Cubic Ir2HgGa from first principles

Ir2HgGa was modelled from Ir2ZnGa (Fm-3m) by replacing Zn by Hg, then rearranging the Hg and Ga atoms into a pattern of space group Pm-3m.

The geometry is from r2SCAN (VASP, 450 eV cutoff) under symmetry constraints. Values from PBEsol (GPAW) and the machine-learned potential PET-OMAD-S follow a separate relaxation.

Computing times, on virtual CPUs of a shared Intel Xeon server
Method | k-points | One run
r2SCAN (VASP) | 5×5×5 | not given
PBEsol (GPAW) | 5×5×5 | 94 s on 4 CPUs
PET-OMAD-S | n/a | under 1 s on 1 CPU
One run is the wall time to compute the 16-atom cell from scratch, at fixed geometry with those k-points, plus any analysis of its bands, orbitals and charges, which differs between methods.

Optical values are for the mean permittivity over polarisations, from direct transitions, broadened by 0.1 eV or more, and lack excitons, local fields and phonons. They have a k-mesh of their own (8×8×8), which can leave them a few per cent off. Free electrons have Gaussian fillings of 0.2 eV here, and an assumed damping of 0.1 eV. In tests on known metals, the reflectance of orange or red light was typically 5 points off, but up to 30 in coloured ones such as copper and gold. In tests on known crystals, the index and extinction at 193 nm were typically 0.1 off, and at times 0.6. The density of states is a broadened average over interpolated bands, and can be 20% or more from the value at the Fermi level itself.

The crystal is cubic (Pm-3m). Its primitive cell in fractional coordinates:
a, b, c = 6.298, 6.298, 6.298 Å; α, β, γ = 90°, 90°, 90°
Hg 0 0 0
Hg 0 0.5 0.5
Hg 0.5 0 0.5
Hg 0 0 0.5
Ga 0.5 0.5 0
Ga 0.5 0.5 0.5
Ga 0.5 0 0
Ga 0 0.5 0
Ir 0.2668 0.2668 0.2332
Ir 0.2668 0.7332 0.7668
Ir 0.7332 0.2668 0.7668
Ir 0.7332 0.7332 0.2332
Ir 0.7332 0.7332 0.7668
Ir 0.7332 0.2668 0.2332
Ir 0.2668 0.7332 0.2332
Ir 0.2668 0.2668 0.7668

Property | r2SCAN | PBEsol | PET-OMAD-S
Formation energy (eV/atom) | 0.097 | 0.075 | 0.050
Volume per atom (Å³) | 15.61 | 15.34 | 15.24
Reflectance at 589 nm (%) | 50.6 | 50.3 | n/a
Refractive index at 589 nm | 3.24 | 2.89 | n/a
Extinction coefficient at 193 nm | 2.12 | 2.20 | n/a
Bulk modulus (GPa) | n/a | n/a | 207
Density of states within 0.4 eV of E_F (states/eV per atom) | 0.38 | 0.45 | n/a

It has no band gap in r2SCAN, and the states at the Fermi level are mainly Ir d.

At 0 K, PET-OMAD-S finds no imaginary vibration at the zone centre. In r2SCAN another ordering, of space group P4/mmm, lies 75 meV/atom lower.